Trigonal CsMnCoCl6 from first principles

This crystal was derived from CsMnVCl6 (P312) by replacing V by Co.

Method
PBEsol: plane-wave DFT (our DFT code), gave the structure
HSE06: hybrid DFT (our DFT code), relaxed for itself
MACE-MPA-0: machine-learned potential, relaxed for itself

Computing times, on virtual CPUs of a shared AMD EPYC server
Method | k-points | One run
PBEsol (our DFT code) | 6×6×4 | 74 s on 1 CPU
r2SCAN (VASP) | 6×6×4 | not given
HSE06 (our DFT code) | 6×6×4 | 3.2 min on 8 CPUs
HSE06 (VASP) | 6×6×4 | not given
MACE-MPA-0 | n/a | under 1 s on 1 CPU
One run is the wall time to compute the 9-atom cell from scratch, at fixed geometry with those k-points, plus any analysis of its bands, orbitals and charges, which differs between methods. HSE06 (VASP) takes its exact exchange from every second k-point along each axis.

The formation energy's elemental references include antiferromagnetic fcc Mn. Bulk CsMnCoCl6 was computed with parallel spins. At its relaxed geometry under PBEsol, the lower of two antiparallel starts ends within 15 meV per magnetic atom, so the true order is left open. A review of the runs doubts the band gap, spin moment per atom and formation energy from r2SCAN (VASP), as the run may have ended in a false, metastable or unconverged electronic or spin state.

Structure
The crystal is trigonal (P312). Its primitive cell in extended XYZ format, in Å:
9
Lattice="6.1896 0 0 -3.0948 5.3604 0 0 0 7.659" pbc="T T T"
Cl 2.28 0.156 2.531
Cl 4.914 1.897 2.531
Cl 2.09 3.308 2.531
Cl 4.1 3.308 5.128
Cl 3.909 0.156 5.128
Cl 1.275 1.897 5.128
Co 3.095 1.787 3.83
Mn 0 3.574 3.83
Cs 0 0 0

Properties
Property | PBEsol | HSE06 | MACE-MPA-0
Band gap (eV) | 0.52 | 2.80 | n/a
Formation energy (eV/atom) | −1.129 | −1.404 | −1.221
Spin moment per atom (μB) | 0.56 | 0.56 | n/a
Volume per atom (Å³) | 28.23 | 29.92 | 31.29
Bulk modulus (GPa) | n/a | n/a | 16

In PBEsol the valence edge is mainly Mn d and Cl p; the conduction edge is mainly Co d and Cl p. r2SCAN in the program VASP disagrees on the spin moment per atom, giving 0.93 μB. r2SCAN-L in the program VASP has no result, as it failed a test of convergence. PBEsol+DMFT in the program w2dynamics has no result, as it moved more charge than its fixed density allows.

Stability
At 0 K, MACE-MPA-0 finds no imaginary vibration in a supercell of 72 atoms.